Relaxed structures: InSn2Se4

Films of InSn2Se4 with (110) faces were cut to different thicknesses. Each has the bulk's composition, and bare surfaces. Indices refer to the conventional cell of the ordered crystal (I-42d). The in-plane lattice was held at the bulk's, and all atoms relaxed.

InSn2Se4 (I-42d), relaxed in PBEsol (GPAW):
{"group": "I-42d", "cell": {"a": 9.841, "c": 7.964}, "sites": [["In", "4a", 0, 0, 0], ["Se", "16e", 0.0364, 0.7482, 0.3681], ["Sn", "8d", 0.2308, 0.75, 0.625]]}

The (110) surface of InSn2Se4 (I-42d), 3.5 Å film, relaxed in r2SCAN (VASP):
7
Lattice="8.1239 -0.0332 0 -4.0343 7.0527 0 0 0 15.9907" pbc="T T F"
Se 1.818 0.275 7.394
Se 0.005 3.439 7.383
Sn 5.48 4.473 7.535
In 2.476 2.757 7.995
Sn -0.527 1.037 8.456
Se 4.949 2.066 8.597
Se 3.14 5.233 8.608

The (110) surface of InSn2Se4 (I-42d), 3.5 Å film, relaxed in PBEsol (GPAW):
7
Lattice="8.0178 -0.0008 0 -3.9541 6.9125 0 0 0 15.9907" pbc="T T F"
Se 1.843 0.242 7.305
Se 0.012 3.44 7.299
Sn 5.414 4.407 7.634
In 2.455 2.716 7.995
Sn -0.503 1.023 8.357
Se 4.898 1.989 8.686
Se 3.069 5.189 8.691

The (110) surface of InSn2Se4 (I-42d), 7.0 Å film, relaxed in r2SCAN (VASP):
14
Lattice="8.1239 -0.0332 0 -4.0343 7.0527 0 0 0 19.4695" pbc="T T F"
Se 1.914 0.453 6.821
Se 0.014 3.655 6.877
Sn 7.374 0.915 7.57
Sn -1.786 5.171 8.178
In 2.089 2.655 8.477
Se 3.339 5.023 8.863
Se 4.396 1.407 9.398
Se 0.335 1.424 10.071
Se -0.723 5.039 10.607
In 6.151 2.638 10.992
Sn 2.275 5.154 11.291
Sn 3.312 0.932 11.9
Se 5.976 0.436 12.649
Se 4.076 3.638 12.593

The (110) surface of InSn2Se4 (I-42d), 7.0 Å film, relaxed in PBEsol (GPAW):
14
Lattice="8.0178 -0.0008 0 -3.9541 6.9125 0 0 0 19.4695" pbc="T T F"
Se 1.867 0.459 6.828
Se 0.024 3.583 6.894
Sn 7.234 0.909 7.671
Sn -1.752 5.084 8.204
In 2.059 2.626 8.477
Se 3.361 4.962 8.857
Se 4.394 1.385 9.33
Se 0.385 1.385 10.139
Se -0.648 4.963 10.612
In 6.068 2.625 10.993
Sn 2.257 5.083 11.265
Sn 3.225 0.909 11.798
Se 5.876 0.458 12.642
Se 4.033 3.582 12.576

The (110) surface of InSn2Se4 (I-42d), 10.4 Å film, relaxed in r2SCAN (VASP):
21
Lattice="8.1239 -0.0332 0 -4.0343 7.0527 0 0 0 22.9483" pbc="T T F"
Se -1.053 3.025 6.709
Se 2.433 0.296 6.779
Sn 5.349 0.531 7.402
Se 2.927 4.745 7.663
In 1.357 2.536 7.881
Sn -2.388 5.002 7.966
Se 4.749 1.795 9.655
Se -1.026 5.117 10.214
Se 0.907 1.765 10.326
Sn 1.931 4.376 11.23
In -1.491 2.606 11.474
Sn 3.373 0.521 11.718
Se 6.143 0.08 12.622
Se 4.233 3.445 12.734
Se 0.135 3.836 13.293
Sn 5.022 4.561 14.982
In 5.25 0.083 15.068
Se -1.484 6.902 15.285
Sn 0.921 2.678 15.546
Se 6.05 2.408 16.24
Se 2.601 5.072 16.17

The (110) surface of InSn2Se4 (I-42d), 10.4 Å film, relaxed in PBEsol (GPAW):
21
Lattice="8.0178 -0.0008 0 -3.9541 6.9125 0 0 0 22.9483" pbc="T T F"
Se -1.111 2.801 6.725
Se 2.388 0.225 6.845
Sn 5.171 0.431 7.505
In 1.234 2.401 7.921
Se 2.657 4.698 7.864
Sn -2.416 4.768 8.088
Se 4.636 1.896 9.654
Se -0.947 5.074 10.289
Se 0.891 1.667 10.399
Sn 1.793 4.297 11.086
In -1.474 2.577 11.474
Sn 3.405 0.632 11.862
Se 6.129 0.077 12.549
Se 4.124 3.388 12.66
Se 0.08 3.876 13.294
Sn 5.133 4.498 14.86
In 5.322 0.152 15.028
Se 2.622 0.09 15.084
Sn 1.071 2.673 15.443
Se 2.66 4.967 16.104
Se 6.167 2.377 16.224
